Relaxed structures: AlGaNAs

The Ga and Al atoms of AlGaNAs were arranged in different patterns on the sites that they share. All patterns used one cell of 16 atoms with 8 of these sites, and the atoms and the lattice relaxed.

AlGaNAs (P1), Cm order with 67% unlike pairs, relaxed in r2SCAN (VASP):
16
Lattice="0.0104 2.0607 -5.969 3.5535 -6.1588 0.0017 -3.5677 -6.167 0.0116" pbc="T T T"
Ga 0.034 -10.247 -5.687
Ga -1.743 -7.168 -5.688
Al 1.755 -7.195 -5.627
Al -0.022 -4.116 -5.628
N 1.71 -7.222 -3.755
N -0.067 -4.143 -3.756
N 0.056 -10.231 -3.714
N -1.721 -7.151 -3.715
Al -0.008 -8.214 -3.248
Al -1.785 -5.135 -3.249
Ga 1.767 -5.136 -3.19
Ga -0.01 -2.057 -3.191
As 0.023 -8.196 -0.817
As 1.751 -5.15 -0.756
As -1.753 -5.117 -0.817
As -0.026 -2.071 -0.757

AlGaNAs (P1), Cm order with 67% unlike pairs, relaxed in PBEsol (VASP):
16
Lattice="0.0124 2.0448 -6.0235 3.5291 -6.1131 0 -3.5446 -6.1221 0.0121" pbc="T T T"
Ga 0.034 -10.168 -5.712
Ga -1.731 -7.112 -5.712
Al 1.748 -7.142 -5.65
Al -0.017 -4.086 -5.65
N 1.7 -7.169 -3.775
N -0.065 -4.113 -3.775
N 0.052 -10.158 -3.746
N -1.712 -7.102 -3.746
Al -0.011 -8.157 -3.295
Al -1.776 -5.101 -3.295
Ga 1.754 -5.1 -3.243
Ga -0.01 -2.044 -3.243
As 0.026 -8.137 -0.842
As -1.739 -5.08 -0.842
As 1.737 -5.109 -0.785
As -0.028 -2.053 -0.785

AlGaNAs (P1), relaxed in r2SCAN (VASP):
16
Lattice="-0.0093 2.0836 -5.969 3.5369 -6.2278 0.0122 -3.5316 -6.2314 0.0281" pbc="T T T"
Ga 0.043 -10.362 -5.719
Ga -1.729 -7.246 -5.686
Al 0.019 -4.149 -5.657
Al 1.794 -7.246 -5.619
N 1.803 -7.38 -3.758
N 0.041 -4.043 -3.787
N 0.034 -10.281 -3.746
N -1.734 -7.338 -3.718
Al 0.042 -8.293 -3.254
Al 0.029 -2.06 -3.277
Ga -1.746 -5.146 -3.208
Ga 1.815 -5.057 -3.217
As 0.064 -8.275 -0.792
As 1.774 -5.175 -0.817
As -1.701 -5.14 -0.801
As 0.011 -2.07 -0.819

AlGaNAs (P1), relaxed in PBEsol (VASP):
16
Lattice="-0.0094 2.0525 -6.0227 3.5256 -6.1511 0.0067 -3.5203 -6.1547 0.0226" pbc="T T T"
Ga 0.049 -10.228 -5.746
Ga -1.726 -7.161 -5.725
Al 1.789 -7.15 -5.656
Al 0.02 -4.103 -5.676
N 0.036 -10.165 -3.785
N 1.796 -7.254 -3.784
N -1.728 -7.238 -3.76
N 0.035 -4.006 -3.806
Al 0.033 -8.195 -3.31
Ga -1.741 -5.087 -3.264
Ga 1.808 -5.045 -3.275
Al 0.036 -2.038 -3.324
As 0.06 -8.177 -0.831
As -1.688 -5.076 -0.829
As 1.766 -5.123 -0.845
As 0.012 -2.042 -0.849

AlGaNAs (Pm), relaxed in r2SCAN (VASP):
{"group": "Pm", "cell": {"a": 6.229, "b": 3.528, "c": 6.951, "beta": 112.77}, "sites": [["Al", "1a", 0.0743, 0, 0.0071], ["Al", "1b", 0.4534, 0.5, 0.9682], ["As", "1a", 0.846, 0, 0.6276], ["As", "1b", 0.8966, 0.5, 0.1265], ["Ga", "1a", 0.4609, 0, 0.6088], ["Ga", "1b", 0.0029, 0.5, 0.4963], ["N", "1a", 0.3726, 0, 0.0203], ["N", "1b", 0.3485, 0.5, 0.6583]]}

AlGaNAs (Pm), relaxed in PBEsol (VASP):
{"group": "Pm", "cell": {"a": 6.278, "b": 3.502, "c": 6.951, "beta": 113.22}, "sites": [["Al", "1a", 0.0768, 0, 0.0102], ["Al", "1b", 0.4516, 0.5, 0.9664], ["As", "1a", 0.847, 0, 0.6302], ["As", "1b", 0.8926, 0.5, 0.1262], ["Ga", "1a", 0.4595, 0, 0.6029], ["Ga", "1b", 0.0054, 0.5, 0.4973], ["N", "1a", 0.3737, 0, 0.0238], ["N", "1b", 0.3485, 0.5, 0.6561]]}

AlGaNAs (Cm), Cm order with 56% unlike pairs, relaxed in r2SCAN (VASP):
{"group": "Cm", "cell": {"a": 12.306, "b": 7.074, "c": 6.325, "beta": 109.05}, "sites": [["Al", "2a", 0.0049, 0, 0.0541], ["Al", "2a", 0.239, 0.5, 0.4483], ["Al", "4b", 0.4869, 0.2517, 0.4502], ["As", "2a", 0.3072, 0, 0.866], ["As", "2a", 0.3091, 0.5, 0.8542], ["As", "4b", 0.0556, 0.2461, 0.8611], ["Ga", "2a", 0.005, 0.5, 0.0432], ["Ga", "2a", 0.2424, 0, 0.4592], ["Ga", "4b", 0.253, 0.2548, 0.0406], ["N", "2a", 0.0492, 0, 0.3668], ["N", "2a", 0.0584, 0.5, 0.374], ["N", "4b", 0.3114, 0.2593, 0.3704]]}

AlGaNAs (Cm), Cm order with 56% unlike pairs, relaxed in PBEsol (VASP):
{"group": "Cm", "cell": {"a": 12.226, "b": 7.024, "c": 6.369, "beta": 108.86}, "sites": [["Al", "2a", 0.0062, 0, 0.0594], ["Al", "2a", 0.2386, 0.5, 0.446], ["Al", "4b", 0.4864, 0.2515, 0.4479], ["As", "2a", 0.3064, 0, 0.8619], ["As", "2a", 0.3093, 0.5, 0.8519], ["As", "4b", 0.0551, 0.2464, 0.8589], ["Ga", "2a", 0.0052, 0.5, 0.048], ["Ga", "2a", 0.2411, 0, 0.4541], ["Ga", "4b", 0.2539, 0.2548, 0.0447], ["N", "2a", 0.0498, 0, 0.37], ["N", "2a", 0.0587, 0.5, 0.3751], ["N", "4b", 0.3115, 0.2595, 0.3706]]}
